Crystal record: Pb2V2Te5 (P-3m1)

This crystal was derived from Ge2V2Te5 (P-3m1; itself made from Ge2Sb2Te5 by substitution) by replacing Ge by Pb.

Our DFT code relaxed the cell in rVV10, with our DFT code's soft PAW datasets, plane waves to 420 eV, Gaussian smearing of 0.1 eV. That geometry also served for rSCAN (VASP) and LDA (Quantum ESPRESSO).

Computing times, on virtual CPUs of a shared Intel Xeon (Granite Rapids) server
Method | k-points | One run
rVV10 (our DFT code) | 9×9×2 | 3.3 min on 2 CPUs
LDA (Quantum ESPRESSO) | 9×9×2 | not given
rSCAN (VASP) | 9×9×2 | not given
One run is the wall time to compute the 9-atom cell from scratch, at fixed geometry with those k-points, plus any analysis of its bands, orbitals and charges, which differs between methods.

A machine-learned potential finds that this structure, once disturbed, distorts and gains at least 40 meV per atom. The density of states is a broadened average over interpolated bands, and can be 20% or more from the value at the Fermi level itself. Bulk Pb2V2Te5 was computed with parallel spins. At its relaxed geometry under rVV10, the lower of two antiparallel starts ends within 15 meV per magnetic atom, so the true order is left open. The geometry comes from the rVV10 functional, which tends to make lattice constants too large, by up to about 3%.

The crystal is trigonal (P-3m1). Its primitive cell in POSCAR format:
Pb2V2Te5
1.0
3.6952 2.1334 0
-3.6952 2.1334 0
0 0 17.3528
V Pb Te
2 2 5
Direct
0 0 0.6625
0 0 0.3375
0.3333 0.6667 0.88
0.6667 0.3333 0.12
0 0 0
0.6667 0.3333 0.7557
0.3333 0.6667 0.2443
0.3333 0.6667 0.5892
0.6667 0.3333 0.4108

Formation energy (eV/atom): rVV10 gives −0.174
Spin moment per atom (μB): rVV10 gives 0.46, rSCAN gives 0.47, LDA gives 0.46
Volume per atom (Å³): rVV10 gives 30.40
Density of states at E_F (states/eV per atom): rVV10 gives 0.76, rSCAN gives 0.59, LDA gives 0.88

It has no band gap in rVV10, and the states at the Fermi level are mainly V d.